Relaxed structures: C10H6N4O4

In C10H6N4O4, every N atom was replaced by P, As or Sb. Each began in the structure of C10H6N4O4, and the atoms and the lattice relaxed within its symmetry.

C10H6N4O4 (Fmmm), relaxed in r2SCAN+D3(BJ):
{"group": "Fmmm", "cell": {"a": 5.904, "b": 8.938, "c": 17.118}, "sites": [["C", "8h", 0, 0.157, 0], ["C", "16m", 0, 0.0788, 0.0701], ["C", "16m", 0, 0.161, 0.1441], ["H", "8h", 0, 0.2221, 0.5], ["H", "16m", 0, 0.1254, 0.2648], ["N", "16m", 0, 0.0767, 0.2089], ["O", "16m", 0, 0.1996, 0.352]]}

C10H6P4O4 (Fmmm), relaxed in rVV10:
{"group": "Fmmm", "cell": {"a": 6.432, "b": 11.265, "c": 18.226}, "sites": [["C", "8h", 0, 0.1225, 0], ["C", "16m", 0, 0.0644, 0.0682], ["C", "16m", 0, 0.1387, 0.1327], ["H", "8h", 0, 0.2187, 0], ["H", "16m", 0, 0.1974, 0.3346], ["O", "16m", 0, 0.2422, 0.3814], ["P", "16m", 0, 0.0948, 0.2244]]}

C10H6As4O4 (Fmmm), relaxed in rVV10:
{"group": "Fmmm", "cell": {"a": 6.482, "b": 12.036, "c": 18.359}, "sites": [["As", "16m", 0, 0.0991, 0.231], ["C", "8h", 0, 0.1138, 0], ["C", "16m", 0, 0.0608, 0.0684], ["C", "16m", 0, 0.1329, 0.1304], ["H", "8h", 0, 0.2037, 0], ["H", "16m", 0, 0.2118, 0.3406], ["O", "16m", 0, 0.2439, 0.1143]]}
